Relaxed structures: AlAsSe3

One point defect at a time was put into AlAsSe3: Se vacancy (next to 2 As); Se vacancy (next to 3 Al); Ar interstitial. The perfect cell has 30 atoms. Its lattice was held, and the atoms relaxed.

A neutral Se vacancy (next to 2 As) in AlAsSe3 (C2/m), 30-atom cell, relaxed in r2SCAN+D3(BJ):
29
Lattice="8.5836 -5.2759 0.4191 8.5836 5.2759 0.4191 -5.4162 0 8.4848" pbc="T T T"
Se 5.728 -1.759 0.942
Se 5.742 1.769 0.952
Se 14.325 -0.011 1.371
Se 8.717 -3.516 2.256
Se 8.717 -0.001 2.256
Se 8.742 3.517 2.251
As 6.284 -3.518 2.503
As 6.284 0 2.503
As 6.314 3.517 2.515
Al 0.591 -0.002 3.594
Se 3.018 0 3.609
Al 9.171 -1.759 4.012
Se 11.599 -1.759 3.972
Al 9.175 1.761 4.013
Se 11.602 1.758 4.028
Se 0.136 -1.759 5.322
Al 2.558 -1.759 5.327
Se 0.151 1.761 5.324
Al 2.578 1.783 5.287
Se 8.735 -0.003 5.743
Al 11.162 -0.024 5.706
As 5.422 -3.518 6.769
As 5.422 0.001 6.769
As 5.467 3.517 6.826
Se 3.066 -3.491 7.093
Se 3.066 -0.027 7.093
Se 3.035 3.517 7.059
Se -2.601 0.088 7.934
Se 5.982 1.67 8.353

A neutral Se vacancy (next to 2 As) in AlAsSe3 (C2/m), 30-atom cell, relaxed in rVV10:
29
Lattice="8.4936 -5.3875 0.4347 8.4936 5.3875 0.4347 -5.3499 0 8.6063" pbc="T T T"
Se 5.587 -1.796 0.854
Se 5.616 1.815 0.858
Se 14.11 -0.019 1.293
Se 8.701 3.592 2.246
Se 8.654 -3.588 2.256
Se 8.654 -0.003 2.256
As 6.143 -3.599 2.458
As 6.143 0.007 2.458
As 6.198 3.592 2.472
Al 0.584 -0.001 3.598
Se 3.046 0.001 3.724
Al 9.065 -1.796 4.04
Al 9.078 1.797 4.033
Se 11.532 -1.796 4.088
Se 11.54 1.795 4.158
Se 0.083 -1.796 5.353
Se 0.097 1.799 5.366
Al 2.564 1.825 5.415
Al 2.542 -1.796 5.469
Se 8.591 -0.003 5.8
Al 11.057 -0.03 5.85
As 5.451 -3.502 7.01
As 5.451 -0.09 7.01
As 5.493 3.592 7.02
Se 2.989 3.592 7.213
Se 3.021 -3.566 7.252
Se 3.021 -0.025 7.252
Se -2.482 0.108 8.15
Se 6.012 1.687 8.585

A neutral Se vacancy (next to 3 Al) in AlAsSe3 (C2/m), 30-atom cell, relaxed in r2SCAN+D3(BJ):
29
Lattice="8.5836 -5.2759 0.4191 8.5836 5.2759 0.4191 -5.4162 0 8.4848" pbc="T T T"
Se 5.551 -1.7 0.623
Se 5.762 1.776 0.792
Se 14.357 0.084 1.735
As 6.016 -0.168 2.218
Se 8.646 -0.045 2.249
Se 9.001 -3.575 2.318
Se 8.8 3.518 2.255
As 6.336 3.363 2.485
As 6.655 -3.907 3.113
Al -0.086 -0.015 3.616
Al 9.184 -1.744 3.941
Al 9.146 1.72 3.915
Se 11.661 -1.768 4.144
Se 11.614 1.892 4.134
Se 0.003 -1.795 5.3
Se 0.085 1.82 5.361
Al 2.346 -2.007 5.565
Al 2.409 2.111 5.56
Se 8.761 0.013 5.735
Al 11.142 0.063 5.871
Se 3.195 0.046 6.481
As 5.745 0.042 6.628
As 5.356 -3.439 6.773
As 5.433 3.564 6.774
Se 2.935 -3.516 7.322
Se 3.005 3.65 7.298
Se -2.377 0.067 7.791
Se 5.991 -1.67 8.282
Se 6.026 1.767 8.276

A neutral Se vacancy (next to 3 Al) in AlAsSe3 (C2/m), 30-atom cell, relaxed in rVV10:
29
Lattice="8.4936 -5.3875 0.4347 8.4936 5.3875 0.4347 -5.3499 0 8.6063" pbc="T T T"
Se 5.417 -1.757 0.658
Se 5.634 1.797 0.76
Se 14.145 0.088 1.666
As 5.961 -0.154 2.25
Se 8.645 -0.057 2.196
Se 8.75 3.591 2.244
Se 8.964 -3.676 2.308
As 6.211 3.459 2.474
As 6.531 -3.986 3.082
Al -0.109 -0.02 3.617
Al 9.124 -1.796 3.93
Al 9.086 1.756 3.904
Se 11.612 -1.818 4.271
Se 11.572 1.939 4.257
Se -0.047 -1.84 5.316
Se 0.019 1.879 5.372
Al 2.323 -2.034 5.689
Se 8.614 0.017 5.723
Al 2.374 2.148 5.689
Al 11.022 0.075 6.026
Se 3.096 0.052 6.691
As 5.728 0.04 6.844
As 5.364 -3.495 6.945
As 5.438 3.627 6.948
Se 2.917 3.738 7.446
Se 2.853 -3.58 7.474
Se -2.239 0.056 7.971
Se 6.004 -1.716 8.523
Se 6.022 1.815 8.519

A neutral Ar interstitial in AlAsSe3 (C2/m), 30-atom cell, relaxed in r2SCAN+D3(BJ):
31
Lattice="8.5836 -5.2759 0.4191 8.5836 5.2759 0.4191 -5.4162 0 8.4848" pbc="T T T"
Se 5.881 1.796 0.645
Se 5.778 -1.759 0.824
Se 14.465 -0.037 1.064
Se 8.759 -3.514 2.242
Se 8.759 -0.003 2.242
As 6.316 -3.624 2.281
As 6.316 0.107 2.281
As 6.275 3.517 2.289
Se 8.721 3.517 2.263
Al 0.592 0.004 3.593
Se 3.017 -0.001 3.585
Al 9.2 -1.759 4.005
Se 11.625 -1.759 3.999
Al 9.175 1.755 4.012
Se 11.601 1.759 4.004
Ar 5.891 -1.759 4.665
Se 0.155 -1.759 5.328
Al 2.58 -1.759 5.321
Se 0.18 1.759 5.322
Al 2.605 1.755 5.314
Se 8.763 -0.001 5.742
Al 11.189 0.004 5.733
As 5.465 -3.625 7.048
As 5.465 0.107 7.048
As 5.504 3.517 7.041
Se 3.022 -3.514 7.085
Se 3.022 -0.003 7.085
Se 3.059 3.517 7.064
Se -2.687 -0.037 8.266
Se 6.002 -1.759 8.504
Se 5.897 1.796 8.685

A neutral Ar interstitial in AlAsSe3 (C2/m), 30-atom cell, relaxed in rVV10:
31
Lattice="8.4936 -5.3875 0.4347 8.4936 5.3875 0.4347 -5.3499 0 8.6063" pbc="T T T"
Se 5.72 1.831 0.639
Se 5.633 -1.796 0.786
Se 14.214 -0.035 1.074
As 6.184 -3.687 2.297
Se 8.698 -3.588 2.252
Se 8.698 -0.004 2.252
As 6.184 0.095 2.297
As 6.166 3.592 2.316
Se 8.674 3.592 2.261
Al 0.579 0.006 3.605
Se 3.034 0.001 3.677
Al 9.12 -1.796 4.038
Al 9.072 1.789 4.04
Se 11.582 -1.796 4.121
Se 11.528 1.795 4.112
Ar 5.833 -1.796 4.74
Se 0.084 -1.796 5.36
Al 2.546 -1.796 5.443
Se 0.138 1.795 5.369
Al 2.594 1.789 5.441
Se 8.632 0.001 5.803
Al 11.087 0.006 5.876
As 5.482 -3.687 7.184
Se 2.968 -3.588 7.229
Se 2.968 -0.004 7.229
As 5.482 0.095 7.184
Se 2.992 3.592 7.22
As 5.5 3.592 7.165
Se -2.548 -0.036 8.407
Se 6.032 -1.796 8.695
Se 5.946 1.831 8.842
